Relaxed structures: Ga3Al2As4Sb

In Ga3Al2As4Sb, one Ga atom in 9 (site 1 of 3) was replaced by Cd, Sn or Pb. All runs used one cell of 30 atoms, in which the atoms and the lattice relaxed.

Cd substituting for Ga (site 1 of 3) in Ga3Al2As4Sb (Cm), 1 in 9, relaxed in PBE:
30
Lattice="-6.2061 -3.579 0.0147 0.0001 -7.1581 0.0293 0 -2.4555 16.9325" pbc="T T T"
As -6.114 -8.393 0.784
As -2.069 -8.224 0.773
As -4.229 -4.814 0.769
Ga -6.164 -8.412 3.216
Ga -2.069 -8.362 3.206
Ga -4.179 -4.833 3.201
Sb -4.109 -9.584 4.317
Sb -2.069 -5.958 4.284
Sb -0.029 -2.426 4.288
Al -4.129 -9.591 7.008
Al -2.069 -6.003 6.978
Al -0.008 -2.433 6.979
As -4.134 -7.195 7.763
As -0.004 -7.195 7.763
As -2.069 -3.623 7.772
Al -4.131 -7.196 10.264
Al -0.007 -7.196 10.264
Al -2.069 -3.629 10.266
As -6.192 -8.383 11.038
As -2.069 -8.398 11.045
As -4.151 -4.804 11.023
Ga -4.137 -4.816 13.536
Ga 0 -4.816 13.536
Ga -2.069 -8.392 13.564
As -2.069 -5.995 14.25
As -4.139 -9.584 14.389
As -6.204 -6.005 14.374
Ga -4.143 -9.611 16.911
Ga -6.2 -6.032 16.897
Cd -2.069 -6.035 16.88

Pb substituting for Ga (site 1 of 3) in Ga3Al2As4Sb (Cm), 1 in 9, spin-polarized, relaxed in PBE:
30
Lattice="-6.2668 -3.6188 -0.0002 -0.0001 -7.2375 -0.0004 -0.0001 -2.4115 16.935" pbc="T T T"
As -6.049 -8.571 0.803
As -2.089 -8.192 0.806
As -4.396 -4.952 0.803
Ga -6.23 -8.464 3.276
Ga -2.089 -8.404 3.28
Ga -4.215 -4.846 3.276
Sb -4.153 -9.666 4.278
Sb -2.089 -6.001 4.273
Sb -0.025 -2.428 4.279
Al -4.168 -9.656 6.974
Al -2.089 -6.019 6.965
Al -0.01 -2.418 6.975
As -4.175 -7.236 7.727
As -0.003 -7.236 7.727
As -2.089 -3.622 7.759
Al -4.173 -7.233 10.223
Al -0.005 -7.233 10.223
Al -2.089 -3.624 10.244
As -2.089 -8.45 10.995
As -6.254 -8.438 10.995
As -4.191 -4.82 10.995
Ga -2.089 -8.463 13.502
Ga -6.244 -8.432 13.502
Ga -4.201 -4.813 13.502
As -2.089 -6.028 14.147
As -4.177 -9.65 14.319
As -0.001 -2.412 14.319
Ga -4.178 -9.65 16.816
Ga -0.001 -2.412 16.816
Pb -2.089 -6.03 16.915
